Relaxed structures: InGaSeTe

In InGaSeTe, one Te atom in 7 was replaced by Sb, I or Bi. All runs used one cell of 28 atoms, in which the atoms and the lattice relaxed.

InGaSeTe (R3m), relaxed in r2SCAN+D3(BJ):
{"group": "R3m", "cell": {"a": 4.047, "c": 25.347}, "sites": [["Ga", "3a", 0, 0, 0.0047], ["In", "3a", 0, 0, 0.1077], ["Se", "3a", 0, 0, 0.8238], ["Te", "3a", 0, 0, 0.6215]]}

Sb substituting for Te in InGaSeTe (R3m), 1 in 7, relaxed in r2SCAN+D3(BJ):
{"group": "R3", "cell": {"a": 10.769, "c": 24.793}, "sites": [["Ga", "3a", 0, 0, 0.5765], ["Ga", "9b", 0.0469, 0.232, 0.2392], ["Ga", "9b", 0.1418, 0.7123, 0.5756], ["In", "3a", 0, 0, 0.6815], ["In", "9b", 0.0478, 0.2392, 0.3453], ["In", "9b", 0.1426, 0.7138, 0.6808], ["Sb", "3a", 0, 0, 0.1887], ["Se", "3a", 0, 0, 0.3949], ["Se", "9b", 0.0472, 0.2382, 0.0638], ["Se", "9b", 0.1424, 0.7152, 0.3971], ["Te", "9b", 0.0451, 0.2364, 0.8594], ["Te", "9b", 0.1433, 0.7124, 0.1929]]}

Sb substituting for Te in InGaSeTe (R3m), 1 in 7, relaxed in PBE+D3(BJ):
{"group": "R3", "cell": {"a": 10.798, "c": 24.375}, "sites": [["Ga", "3a", 0, 0, 0.1471], ["Ga", "9b", 0.0466, 0.2305, 0.8094], ["Ga", "9b", 0.1415, 0.7122, 0.1459], ["In", "3a", 0, 0, 0.2544], ["In", "9b", 0.0477, 0.2389, 0.9178], ["In", "9b", 0.1425, 0.714, 0.2534], ["Sb", "3a", 0, 0, 0.7556], ["Se", "3a", 0, 0, 0.9696], ["Se", "9b", 0.0473, 0.2379, 0.6381], ["Se", "9b", 0.1423, 0.7153, 0.9716], ["Te", "9b", 0.0451, 0.2366, 0.428], ["Te", "9b", 0.1436, 0.7128, 0.7615]]}

I substituting for Te in InGaSeTe (R3m), 1 in 7, relaxed in r2SCAN+D3(BJ):
{"group": "R3", "cell": {"a": 10.76, "c": 25.312}, "sites": [["Ga", "3a", 0, 0, 0.8537], ["Ga", "9b", 0.0461, 0.8089, 0.5203], ["Ga", "9b", 0.1244, 0.4044, 0.8505], ["I", "3a", 0, 0, 0.23], ["In", "3a", 0, 0, 0.75], ["In", "9b", 0.0482, 0.81, 0.4167], ["In", "9b", 0.1393, 0.4246, 0.7473], ["Se", "3a", 0, 0, 0.0351], ["Se", "9b", 0.0452, 0.8087, 0.6995], ["Se", "9b", 0.1456, 0.4314, 0.0327], ["Te", "9b", 0.0456, 0.8086, 0.9045], ["Te", "9b", 0.1423, 0.4295, 0.2376]]}

I substituting for Te in InGaSeTe (R3m), 1 in 7, relaxed in PBE+D3(BJ):
{"group": "R3", "cell": {"a": 10.785, "c": 24.905}, "sites": [["Ga", "3a", 0, 0, 0.5736], ["Ga", "9b", 0.0532, 0.2626, 0.2437], ["Ga", "9b", 0.1424, 0.7131, 0.5737], ["I", "3a", 0, 0, 0.1966], ["In", "3a", 0, 0, 0.6796], ["In", "9b", 0.0477, 0.2417, 0.3493], ["In", "9b", 0.1433, 0.7147, 0.6796], ["Se", "3a", 0, 0, 0.3969], ["Se", "9b", 0.0473, 0.2348, 0.0655], ["Se", "9b", 0.1421, 0.7115, 0.3986], ["Te", "9b", 0.0466, 0.2367, 0.8544], ["Te", "9b", 0.1419, 0.7118, 0.1875]]}

Bi substituting for Te in InGaSeTe (R3m), 1 in 7, relaxed in r2SCAN+D3(BJ):
{"group": "R3", "cell": {"a": 10.794, "c": 24.806}, "sites": [["Bi", "3a", 0, 0, 0.7554], ["Ga", "3a", 0, 0, 0.1484], ["Ga", "9b", 0.0476, 0.2338, 0.8108], ["Ga", "9b", 0.1409, 0.7108, 0.1471], ["In", "3a", 0, 0, 0.2534], ["In", "9b", 0.0485, 0.2394, 0.9169], ["In", "9b", 0.1423, 0.7138, 0.2522], ["Se", "3a", 0, 0, 0.9663], ["Se", "9b", 0.047, 0.2381, 0.635], ["Se", "9b", 0.142, 0.7148, 0.9687], ["Te", "9b", 0.0435, 0.2356, 0.4313], ["Te", "9b", 0.1434, 0.7114, 0.7648]]}

Bi substituting for Te in InGaSeTe (R3m), 1 in 7, relaxed in PBE+D3(BJ):
{"group": "R3", "cell": {"a": 10.828, "c": 24.399}, "sites": [["Bi", "3a", 0, 0, 0.7516], ["Ga", "3a", 0, 0, 0.1476], ["Ga", "9b", 0.0476, 0.2332, 0.8097], ["Ga", "9b", 0.1405, 0.7106, 0.1458], ["In", "3a", 0, 0, 0.2549], ["In", "9b", 0.0487, 0.2394, 0.9182], ["In", "9b", 0.1422, 0.714, 0.2532], ["Se", "3a", 0, 0, 0.9695], ["Se", "9b", 0.0471, 0.2377, 0.6377], ["Se", "9b", 0.1418, 0.7146, 0.9718], ["Te", "9b", 0.0434, 0.2357, 0.4284], ["Te", "9b", 0.1438, 0.7116, 0.7619]]}
